Relaxed structures: CaCd2As2

Films of CaCd2As2 with (11-20) faces were cut to different thicknesses. Each has the bulk's composition, and bare surfaces. The in-plane lattice was held at the bulk's, and all atoms relaxed.

The (11-20) surface of CaCd2As2 (P-3m1), 4.4 Å film, relaxed in PBEsol (GPAW):
10
Lattice="7.0827 0 0 0 7.5693 0 0 0 15.1853" pbc="T T F"
As 5.342 1.348 6.328
As 1.741 6.221 6.328
Cd 2.636 1.141 6.73
Cd 4.447 6.428 6.73
Ca 0 3.785 6.928
Ca 0 0 8.258
Cd 4.447 2.644 8.455
Cd 2.636 4.926 8.455
As 1.741 2.436 8.857
As 5.342 5.133 8.857

The (11-20) surface of CaCd2As2 (P-3m1), 6.6 Å film, relaxed in PBEsol (GPAW):
15
Lattice="7.0827 0 0 0 7.5693 0 0 0 17.3706" pbc="T T F"
As 5.305 1.342 6.299
As 1.778 6.228 6.299
Cd 2.661 1.134 6.69
Ca 0 3.785 6.664
Cd 4.422 6.435 6.69
Ca 0 0 8.685
Cd 4.666 2.374 8.685
As 1.658 2.59 8.685
As 5.425 4.979 8.685
Cd 2.417 5.195 8.685
Cd 2.661 1.134 10.68
Ca 0 3.785 10.706
Cd 4.422 6.435 10.68
As 5.305 1.342 11.071
As 1.778 6.228 11.071

The (11-20) surface of CaCd2As2 (P-3m1), 8.7 Å film, relaxed in PBEsol (GPAW):
20
Lattice="7.0827 0 0 0 7.5693 0 0 0 19.5558" pbc="T T F"
As 5.302 1.356 6.33
As 1.781 6.213 6.33
Cd 2.65 1.133 6.701
Ca 0 3.785 6.74
Cd 4.432 6.436 6.701
Ca 0 0 8.499
Cd 4.533 2.491 8.637
Cd 2.55 5.079 8.637
As 1.653 2.547 8.713
As 5.429 5.022 8.713
As 5.429 1.237 10.843
As 1.653 6.332 10.843
Cd 2.55 1.294 10.919
Cd 4.533 6.275 10.919
Ca 0 3.785 11.057
Ca 0 0 12.815
Cd 4.432 2.652 12.855
Cd 2.65 4.918 12.855
As 1.781 2.428 13.226
As 5.302 5.141 13.226
